Relaxed structures: SnGeSi2O8

A uniaxial stress strained SnGeSi2O8 along [001]. Positive strain is tensile. Indices refer to the conventional cell of the ordered crystal (P1). The atoms and the rest of the lattice relaxed, so that the only stress is the imposed one.

SnGeSi2O8 (P1), relaxed in r2SCAN (VASP):
12
Lattice="1.8383 -0.0571 -4.7374 -1.3014 -6.4207 2.2879 -6.9789 -0.0138 -0.001" pbc="T T T"
Si -5.653 -2.402 -3.67
O -4.179 -1.87 -3.252
O -1.547 -0.062 -2.73
Sn -3.486 -0.173 -2.642
O 0.521 -2.872 -2.354
O -1.19 -4.83 -2.103
Ge -1.988 -6.366 -1.958
Si 0.091 -4.108 -1.412
O -5.642 -5.137 -1.278
O -3.781 -0.043 -0.714
O -0.342 -3.564 0.046
O -1.338 -1.145 0.34

SnGeSi2O8 (P1), -0.75% uniaxial strain along [001], relaxed in r2SCAN (VASP):
12
Lattice="1.8343 -0.0583 -4.7454 -1.3086 -6.4308 2.2864 -6.9284 -0.0263 0.0127" pbc="T T T"
Si -5.602 -2.421 -3.667
O -4.127 -1.899 -3.237
O -1.522 -0.069 -2.722
Sn -3.46 -0.191 -2.629
O 0.513 -2.882 -2.373
O -1.205 -4.831 -2.109
Ge -1.986 -6.376 -1.958
Si 0.08 -4.112 -1.425
O -5.61 -5.163 -1.277
O -3.767 -0.055 -0.703
O -0.344 -3.561 0.033
O -1.315 -1.134 0.344

SnGeSi2O8 (P1), -0.75% uniaxial strain along [001], relaxed in PBE (VASP):
12
Lattice="1.8592 -0.0577 -4.8141 -1.2951 -6.5007 2.3333 -7.0027 0.0055 0.0201" pbc="T T T"
Si -5.661 -2.414 -3.714
O -4.177 -1.869 -3.286
O -1.54 -0.061 -2.761
Sn -3.499 -0.151 -2.654
O 0.538 -2.93 -2.412
O -1.168 -4.902 -2.118
Ge -1.981 -6.449 -1.967
Si 0.119 -4.158 -1.429
O -5.61 -5.155 -1.26
O -3.811 -0.03 -0.709
O -0.324 -3.587 0.031
O -1.361 -1.173 0.347

SnGeSi2O8 (P1), +0.75% uniaxial strain along [001], relaxed in r2SCAN (VASP):
12
Lattice="1.8438 -0.0561 -4.7293 -1.2898 -6.4123 2.2912 -7.0331 0.0052 -0.0143" pbc="T T T"
Si -5.707 -2.377 -3.672
O -4.233 -1.832 -3.272
Sn -3.513 -0.15 -2.656
O -1.573 -0.051 -2.738
O 0.535 -2.862 -2.333
O -1.165 -4.834 -2.097
Ge -1.985 -6.358 -1.955
Si 0.107 -4.105 -1.397
O -5.671 -5.103 -1.272
O -3.795 -0.029 -0.725
O -0.342 -3.567 0.059
O -1.366 -1.159 0.338

SnGeSi2O8 (P1), +0.75% uniaxial strain along [001], relaxed in PBE (VASP):
12
Lattice="1.8713 -0.0565 -4.7998 -1.2913 -6.4738 2.3326 -7.1085 0.0228 -0.0033" pbc="T T T"
Si -5.764 -2.382 -3.717
O -4.28 -1.825 -3.307
O -1.592 -0.054 -2.778
Sn -3.552 -0.127 -2.679
O 0.55 -2.909 -2.384
O -1.152 -4.89 -2.105
Ge -1.994 -6.424 -1.968
Si 0.133 -4.145 -1.411
O -5.691 -5.112 -1.268
O -3.837 -0.012 -0.729
O -0.322 -3.586 0.051
O -1.399 -1.185 0.343

SnGeSi2O8 (P1), +1.5% uniaxial strain along [001], relaxed in r2SCAN (VASP):
12
Lattice="1.8508 -0.0557 -4.7233 -1.2865 -6.4005 2.2921 -7.0855 0.0159 -0.0247" pbc="T T T"
Si -5.758 -2.36 -3.674
O -4.285 -1.807 -3.283
Sn -3.539 -0.136 -2.667
O -1.598 -0.047 -2.747
O 0.543 -2.854 -2.321
O -1.153 -4.831 -2.09
Ge -1.99 -6.347 -1.955
Si 0.117 -4.1 -1.388
O -5.707 -5.079 -1.273
O -3.808 -0.018 -0.734
O -0.34 -3.566 0.068
O -1.387 -1.168 0.336

SnGeSi2O8 (P1), +1.5% uniaxial strain along [001], relaxed in PBE (VASP):
12
Lattice="1.878 -0.0561 -4.7931 -1.2899 -6.4604 2.3322 -7.1614 0.0314 -0.0142" pbc="T T T"
Si -5.815 -2.366 -3.719
O -4.332 -1.803 -3.317
O -1.617 -0.051 -2.788
Sn -3.578 -0.116 -2.691
O 0.556 -2.899 -2.37
O -1.143 -4.885 -2.098
Ge -2 -6.411 -1.969
Si 0.139 -4.139 -1.401
O -5.732 -5.09 -1.271
O -3.85 -0.002 -0.739
O -0.322 -3.584 0.06
O -1.418 -1.191 0.342

SnGeSi2O8 (P1), +1.5% uniaxial strain along [001], other dimensions held, relaxed in r2SCAN (VASP):
12
Lattice="1.8652 -0.0568 -4.7359 -1.3151 -6.4227 2.2896 -7.0855 -0.0081 -0.003" pbc="T T T"
Si -5.748 -2.392 -3.667
O -4.282 -1.841 -3.246
Sn -3.531 -0.161 -2.657
O -1.591 -0.067 -2.748
O 0.532 -2.887 -2.358
O -1.182 -4.847 -2.077
Ge -2.008 -6.371 -1.955
Si 0.104 -4.116 -1.404
O -5.728 -5.13 -1.272
O -3.804 -0.023 -0.726
O -0.329 -3.556 0.048
O -1.381 -1.16 0.344

SnGeSi2O8 (P1), +1.5% uniaxial strain along [001], other dimensions held, relaxed in PBE (VASP):
12
Lattice="1.8938 -0.0571 -4.8079 -1.3197 -6.4844 2.3308 -7.1615 0.0069 0.0096" pbc="T T T"
Si -5.804 -2.4 -3.712
O -4.328 -1.839 -3.276
O -1.609 -0.071 -2.79
Sn -3.57 -0.142 -2.681
O 0.546 -2.935 -2.411
O -1.174 -4.901 -2.085
Ge -2.017 -6.437 -1.97
Si 0.127 -4.156 -1.419
O -5.755 -5.145 -1.269
O -3.845 -0.007 -0.731
O -0.309 -3.572 0.039
O -1.411 -1.183 0.351
